Crystal record: YLuHgO2 (I4mm)

YLuHgO2 was modelled from Y2AuO2 (I4/mmm) by replacing Au by Ag, then replacing 50% of the Y by Lu in an ordered pattern, then replacing Ag by Hg.

The geometry is from r2SCAN (our DFT code, 500 eV cutoff) under symmetry constraints. Values from PBEsol (our DFT code), the machine-learned potential MACE-MPA-0 and optPBE-vdW (VASP) follow a separate relaxation.

Computing times, on virtual CPUs of a shared AMD EPYC server
Method | k-points | One run
r2SCAN (our DFT code) | 11×11×11 | 75 s on 1 CPU
PBEsol (our DFT code) | 11×11×11 | 77 s on 1 CPU
optPBE-vdW (VASP) | 11×11×11 | not given
r2SCAN (our DFT code, second run) | 11×11×11 | 56 s on 1 CPU
HSE06 (our DFT code) | 9×9×9 | 42 s on 8 CPUs
MACE-MPA-0 | n/a | under 1 s on 1 CPU
One run is the wall time to compute the 5-atom cell from scratch, at fixed geometry with those k-points, plus any analysis of its bands, orbitals and charges, which differs between methods.

optPBE-vdW is a nonlocal van der Waals functional whose exchange was fitted to molecular dimers. The density of states is a broadened average over interpolated bands, and can be 20% or more from the value at the Fermi level itself.

The crystal is tetragonal (I4mm). Its primitive cell in POSCAR format:
YLuHgO2
1.0
-3.9203 0 0
0 3.9203 0
1.9601 -1.9601 -5.825
O Lu Y Hg
2 1 1 1
Direct
0.7476 0.2476 0.4952
0.2476 0.7476 0.4952
0.6626 0.6626 0.3251
0.3426 0.3426 0.6853
0.9996 0.9996 0.9993

At 0 K, r2SCAN finds no imaginary vibration at the zone centre.

Property | r2SCAN | PBEsol | MACE-MPA-0 | optPBE-vdW
Formation energy (eV/atom) | −2.726 | −2.567 | −2.613 | −2.664
Volume per atom (Å³) | 17.90 | 17.50 | 19.33 | 18.40
Bulk modulus (GPa) | n/a | 85 | 63 | n/a
Density of states at E_F (states/eV per atom) | 0.21 | 0.22 | n/a | 0.22
Shear modulus (GPa) | n/a | 38 | 29 | n/a
Debye temperature from elasticity (K) | n/a | 259 | 228 | n/a
Highest phonon at Γ (cm⁻¹) | 520 | 516 | 453 | n/a

It has no band gap in r2SCAN. It has none in HSE06 either.